Monoclinic NbMoW2Te8 from first principles

NbMoW2Te8 was built from NbW3Te8 (Pm; itself made from WTe2 by substitution) by replacing 33.3% of the W by Mo in an ordered pattern.

How was it computed?
The geometry is from PBE+D3(BJ) (420 eV cutoff) under symmetry constraints. Single-point runs followed with r2SCAN+D3(BJ)-ATM.

Computing times, on virtual CPUs of a shared Intel Xeon (Granite Rapids) server
Method | k-points | One run
PBE+D3(BJ) | 5×9×2 | 5.6 min on 1 CPU
r2SCAN+D3(BJ)-ATM | 5×9×2 | 6 min on 1 CPU
One run is the wall time to compute the 12-atom cell from scratch, at fixed geometry with those k-points, plus any analysis of its bands, orbitals and charges, which differs between methods.

The density of states is a broadened average over interpolated bands, and can be 20% or more from the value at the Fermi level itself.

Where are the atoms?
The crystal is monoclinic (Pm). Its primitive cell in extended XYZ format, in Å:
12
Lattice="-6.3791 0 -0.214 0 -3.498 0 0.5124 0 13.2133" pbc="T T T"
Nb -0.162 -1.749 6.782
Te -0.59 -1.749 11.878
Te -4.866 0 5.08
Te -1.806 -1.749 4.557
Te -3.751 0 11.094
Te -0.881 0 8.783
Te -5.338 -1.749 1.989
Te -2.13 0 1.422
Te -4.071 -1.749 7.988
Mo -5.949 0 0.012
W -3.15 -1.749 13.073
W -2.459 0 6.534

What does the calculation predict?
Property | Method and value
Formation energy (eV/atom) | PBE+D3(BJ) gives −0.214
Volume per atom (Å³) | PBE+D3(BJ) gives 24.54
Density of states within 0.4 eV of E_F (states/eV per atom) | PBE+D3(BJ) gives 0.33, r2SCAN+D3(BJ)-ATM gives 0.29

It has no band gap in PBE+D3(BJ), and the states at the Fermi level are mainly Te p and W d.